Crystal record: Y3Rh2NiIn3 (P-62m)

This crystal was built from Y3Rh2PdIn3 (P-62m) by replacing Pd by Zn, then replacing Zn by Ni.

How was it computed?
r2SCAN: meta-GGA DFT (VASP), gave the structure
PBEsol: plane-wave DFT (VASP), relaxed for itself
PET-OMat-S: machine-learned potential, relaxed for itself

Computing times, on virtual CPUs of a shared Intel Xeon server
Method | k-points | One run
r2SCAN (VASP) | 5×5×8 | not given
r2SCAN (GPAW) | 5×5×8 | 11 min on 8 CPUs
PBEsol (VASP) | 5×5×8 | not given
r2SCAN-L (VASP) | 5×5×8 | not given
PET-OMat-S | n/a | under 1 s on 1 CPU
PBEsol+DMFT (w2dynamics) | 8×6×6 | not given
One run is the wall time to compute the 9-atom cell from scratch, at fixed geometry with those k-points, plus any analysis of its bands, orbitals and charges, which differs between methods. DMFT's k-points and times are for primitive cells, which can have fewer atoms, and one run covers its bands and all the iterations of its loop.

In a related crystal, the density of states at E_F still moved on a denser k-mesh. The properties listed below are for a state with no moment on Ni. The density of states is a broadened average over interpolated bands, and can be 20% or more from the value at the Fermi level itself.

Where are the atoms?
The crystal is hexagonal (P-62m). Its primitive cell in JSON:
{"lattice_angstrom": [[7.4929, 0.0, 0.0], [-3.7464, 6.489, 0.0], [0.0, 0.0, 3.8231]], "species": ["Y", "Y", "Y", "Rh", "Rh", "Ni", "In", "In", "In"], "fractional": [[0.4108, 0.0, 0.0], [0.5892, 0.5892, 0.0], [0.0, 0.4108, 0.0], [0.3333, 0.6667, 0.5], [0.6667, 0.3333, 0.5], [0.0, 0.0, 0.0], [0.7523, 0.0, 0.5], [0.2477, 0.2477, 0.5], [0.0, 0.7523, 0.5]]}

What does the calculation predict?
Formation energy (eV/atom): r2SCAN gives −0.775, PBEsol gives −0.709, PET-OMat-S gives −0.684
Volume per atom (Å³): r2SCAN gives 20.65, PBEsol gives 20.05, PET-OMat-S gives 20.97
Bulk modulus (GPa): PET-OMat-S gives 87
Density of states at E_F (states/eV per atom): r2SCAN gives 0.54, PBEsol gives 0.57

It has no band gap in r2SCAN. Dynamical mean-field theory (PBEsol+DMFT in w2dynamics; U = 8.5 eV and J = 0.93 eV on Ni d; U = 4.5 eV and J = 0.67 eV on Rh d) describes the paramagnet at 600 K. Such results depend on U and J. The paramagnet is a Fermi liquid. It has a mass enhancement of 1.1 and no large unscreened d moment.

What is known of its stability?
At 0 K, PET-OMat-S finds no imaginary vibration in a supercell of 18 atoms.